Trigonal Nb7MoC4 from first principles

Nb7MoC4 was built from Ta2C (P-3m1) by replacing Ta by Mo, then replacing 87.5% of the Mo by Nb in an ordered pattern.

Method
The geometry is from r2SCAN (500 eV cutoff) under symmetry constraints. Values from the hybrid HSE06 and PBEsol follow a separate relaxation.

Computing times, on virtual CPUs of a shared AMD EPYC server
Method | k-points | One run
r2SCAN | 7×6×6 | 1.8 min on 1 CPU
PBEsol | 7×6×6 | 55 s on 1 CPU
r2SCAN+D3(BJ)-ATM | 7×6×6 | 67 s on 1 CPU
HSE06 | 7×6×6 | 1.9 min on 8 CPUs
One run is the wall time to compute the 12-atom cell from scratch, at fixed geometry with those k-points, plus any analysis of its bands, orbitals and charges, which differs between methods.

The formation energy's elemental references include diamond-cubic C. HSE06 tends to make a metal's bands too wide and its moments too large, so a GGA is often nearer to measurement. The density of states is a broadened average over interpolated bands, and can be 20% or more from the value at the Fermi level itself.

Properties
Property | Method and value
Formation energy (eV/atom) | r2SCAN gives −0.563, HSE06 gives −0.604, PBEsol gives −0.510
Volume per atom (Å³) | r2SCAN gives 13.90, HSE06 gives 13.67, PBEsol gives 13.61
Bulk modulus (GPa) | PBEsol gives 238
Density of states within 0.4 eV of E_F (states/eV per atom) | r2SCAN gives 0.42, HSE06 gives 0.32, PBEsol gives 0.49

It has no band gap in r2SCAN, and the states at the Fermi level are mainly Nb d. It has none in HSE06 either.

Stability
At 0 K, r2SCAN finds no imaginary vibration at the zone centre. Its r2SCAN energy of mixing from Mo2C and Nb2C in the P-3m1 structure is −7 meV/atom.

Structure
The crystal is trigonal (P3m1). Its primitive cell in extended XYZ format, in Å:
12
Lattice="0 0 -4.9371 3.1229 -5.409 0 -3.1229 -5.409 0" pbc="T T T"
C -3.112 -5.403 -0.01
C -1.561 -2.717 -0.01
C 1.561 -2.705 -4.934
C -0.01 -5.403 -0.01
Nb 0.007 -9.019 -3.692
Nb 1.561 -6.311 -3.729
Nb -1.561 -6.303 -3.692
Nb -0.007 -3.61 -3.692
Nb 0 -1.803 -1.244
Nb 0 -7.212 -1.244
Nb 1.561 -4.508 -1.244
Mo -1.561 -4.508 -1.185